Relaxed structures: HgIn

The outermost plane of Hg on both faces of a (11-20) film of HgIn was replaced by Ag, Tl or Pb. The film has 8 atoms in its cell. They relaxed, at the in-plane lattice that an earlier step gave it.

A (11-20) film of HgIn, about 7 Å thick, relaxed in PBE (GPAW):
8
Lattice="6.2377 -0.0002 0 -1.8248 4.6708 0 0 0 18.5649" pbc="T T F"
Hg 2.206 2.335 6.398
In -0.912 2.335 6.624
Hg 0 0 8.37
In 3.119 0 8.43
In -0.912 2.335 10.135
Hg 2.206 2.335 10.195
In 3.119 0 11.941
Hg 0 0 12.167

A (11-20) film of HgIn, about 7 Å thick, with Ag for the outermost Hg, relaxed in PBE (GPAW):
8
Lattice="6.2377 -0.0002 0 -1.8248 4.6708 0 0 0 18.762" pbc="T T F"
In -0.912 2.335 6.842
Ag 2.206 2.335 7.122
In 3.119 0 8.388
Hg 0 0 8.489
Hg 2.206 2.335 10.273
In -0.912 2.335 10.374
Ag 0 0 11.64
In 3.119 0 11.92

A (11-20) film of HgIn, about 7 Å thick, with Tl for the outermost Hg, relaxed in PBE (GPAW):
8
Lattice="6.2377 -0.0002 0 -1.8248 4.6708 0 0 0 18.762" pbc="T T F"
Tl 2.206 2.335 6.563
In -0.912 2.335 6.735
Hg 0 0 8.424
In 3.119 0 8.557
In -0.912 2.335 10.205
Hg 2.206 2.335 10.338
In 3.119 0 12.027
Tl 0 0 12.199

A (11-20) film of HgIn, about 7 Å thick, with Pb for the outermost Hg, relaxed in PBE (GPAW):
8
Lattice="6.2377 -0.0002 0 -1.8248 4.6708 0 0 0 18.762" pbc="T T F"
In -0.912 2.335 6.494
Pb 2.206 2.335 6.985
Hg 0 0 8.167
In 3.119 0 8.82
In -0.912 2.335 9.942
Hg 2.206 2.335 10.595
Pb 0 0 11.777
In 3.119 0 12.268
